YPdSn (F-43m)

YPdSn was derived from ThNiSn (F-43m) by replacing Ni by Pd, then replacing Th by Y.

How was it computed?
Our DFT code relaxed the cell in r2SCAN, with our DFT code's soft PAW datasets, plane waves to 500 eV, Gaussian smearing of 0.1 eV. A copy was also relaxed with PBEsol (VASP), the machine-learned potential MACE-MPA-0 and LDA (our DFT code).

Computing times, on virtual CPUs of a shared Intel Xeon (Granite Rapids) server
Method | k-points | One run
r2SCAN (our DFT code) | 10×10×10 | 35 s on 1 CPU
r2SCAN (VASP) | 10×10×10 | not given
PBEsol (VASP) | 10×10×10 | not given
LDA (our DFT code) | 10×10×10 | 7.6 s on 1 CPU
r2SCAN+rVV10 (VASP) | 10×10×10 | not given
MACE-MPA-0 | n/a | under 1 s on 1 CPU
One run is the wall time to compute the 3-atom cell from scratch, at fixed geometry with those k-points, plus any analysis of its bands, orbitals and charges, which differs between methods.

The Fermi velocity is from interpolated bands, which at times puts it 10 to 20% too low. The density of states is a broadened average over interpolated bands, and can be 20% or more from the value at the Fermi level itself.

Where are the atoms?
The crystal is cubic (F-43m). Its primitive cell in JSON:
{"lattice_angstrom": [[0.0, 3.3068, 3.3068], [3.3068, 0.0, 3.3068], [3.3068, 3.3068, 0.0]], "species": ["Pd", "Sn", "Y"], "fractional": [[0.0, 0.0, 0.0], [0.25, 0.25, 0.25], [0.75, 0.75, 0.75]]}

What does the calculation predict?
Property | r2SCAN | PBEsol | MACE-MPA-0 | LDA
Formation energy (eV/atom) | −0.938 | −0.892 | −0.874 | −0.919
Volume per atom (Å³) | 24.11 | 23.44 | 25.02 | 22.79
Bulk modulus (GPa) | n/a | 93 | 66 | 100
Density of states at E_F (states/eV per atom) | 1.02 | 1.17 | n/a | 1.20
Shear modulus (GPa) | n/a | 29 | 18 | 30
Debye temperature from elasticity (K) | n/a | 231 | 185 | 235
Highest phonon at Γ (cm⁻¹) | 166 | 169 | 137 | 173
Mean Fermi velocity (10⁵ m/s) | 3.2 | 2.7 | n/a | 2.6

It has no band gap in r2SCAN.

What is known of its stability?
At 0 K, r2SCAN finds no imaginary vibration at the zone centre.